Trigonal Ni3SeS from first principles

This crystal was modelled from Ni3S2 (R32) by making a 2 + 2 superlattice of S and Se (0001) planes.

Method
We optimised the atoms and lattice with plane-wave PBEsol in VASP, keeping the symmetry. For comparison we relaxed it with the machine-learned potential PET-OMat-S.

Computing times, on virtual CPUs of a shared server
Method | k-points | One run
PBEsol (VASP) | 7×7×7 | 2.2 min on 1 CPU
PET-OMat-S | n/a | under 1 s on 1 CPU
One run is the wall time to compute the 10-atom cell from scratch, at fixed geometry with those k-points, plus any analysis of its bands, orbitals and charges, which differs between methods.

The density of states is a broadened average over interpolated bands, and can be 20% or more from the value at the Fermi level itself. The properties listed below are for a state with no moment on Ni. The formation energy's elemental references include the S8 molecule. The k-mesh alone can make changes of about 3% in the density of states, so its trend here is hardly resolved.

Structure
Trigonal, R32 (No. 155, hexagonal axes), with a = 5.785 Å, c = 14.147 Å
Se 6c (0, 0, 0.1191)
S 6c (0, 0, 0.3723)
Ni 18f (0.0193, 0.2608, 0.2510)

Properties
Property | PBEsol | PET-OMat-S
Formation energy (eV/atom) | −0.388 | −0.305
Volume per atom (Å³) | 13.67 | 14.25
Bulk modulus (GPa) | n/a | 115
Density of states within 0.4 eV of E_F (states/eV per atom) | 0.48 | n/a

It has no band gap in PBEsol, and the states at the Fermi level are mainly Ni d.

Stability
At 0 K, PET-OMat-S finds no imaginary vibration in a supercell of 80 atoms.